Crystal record: PbHg3Se3Te (Pmm2)

PbHg3Se3Te was modelled from PbCd3Se3Te (Pmm2; itself made from Cd4Se3Te by substitution) by replacing Cd by Hg.

Method
We optimised the atoms and lattice with plane-wave HSE06 in VASP, keeping the symmetry. We then ran TM (VASP) on the result. For comparison we relaxed it with r2SCAN (VASP) and the machine-learned potential PET-OMAD-S.

Computing times, on virtual CPUs of a shared Intel Xeon server
Method | k-points | One run
HSE06 (VASP) | 4×2×3 | 5.1 min on 12 CPUs
r2SCAN (VASP) | 8×4×6 | 5.7 min on 6 CPUs
TM (VASP) | 8×4×6 | 61 min on 2 CPUs
r2SCANh (VASP) | 3×2×2 | 3.2 min on 4 CPUs
PET-OMAD-S | n/a | under 1 s on 1 CPU
One run is the wall time to compute the 8-atom cell from scratch, at fixed geometry with those k-points, plus any analysis of its bands, orbitals and charges, which differs between methods. Semilocal runs correct the energies, forces and stresses of HSE06 (VASP) for a coarse k-mesh, and a single run's time leaves them out.

Spin-orbit coupling is left out of the properties listed below, though the crystal holds Hg, Pb and Te. TM is Tao and Mo's meta-GGA, which comes from an expansion of the density matrix. TM typically makes a semiconductor's gap 1.0 eV too narrow. The HSE06 k-mesh is coarse, which can put its gap about 0.05 eV off.

Structure
Orthorhombic, Pmm2 (No. 25), with a = 4.506 Å, b = 9.218 Å, c = 6.450 Å
Se 2h (1/2, 0.261, 0.236), 1a (0, 0, 0.800)
Hg 2g (0, 0.258, 0.005), 1d (1/2, 1/2, 0.469)
Te 1b (0, 1/2, 0.736)
Pb 1c (1/2, 0, 0.513)

Pb has 4 Se at 2.92 to 3.00 Å.

Stability
At 0 K, PET-OMAD-S finds a vibration that is very soft or unstable.

Properties
Property | Method and value
Band gap (eV) | HSE06 gives 1.13, r2SCAN gives 0.70, TM gives 0.59
Formation energy (eV/atom) | HSE06 gives −0.307, r2SCAN gives −0.263, PET-OMAD-S gives −0.199
Volume per atom (Å³) | HSE06 gives 33.49, r2SCAN gives 33.55, PET-OMAD-S gives 32.53
Harmonic-mean electron mass (m_e) | r2SCAN gives 0.225
Harmonic-mean hole mass (m_e) | r2SCAN gives 1.39

In HSE06 the gap is indirect.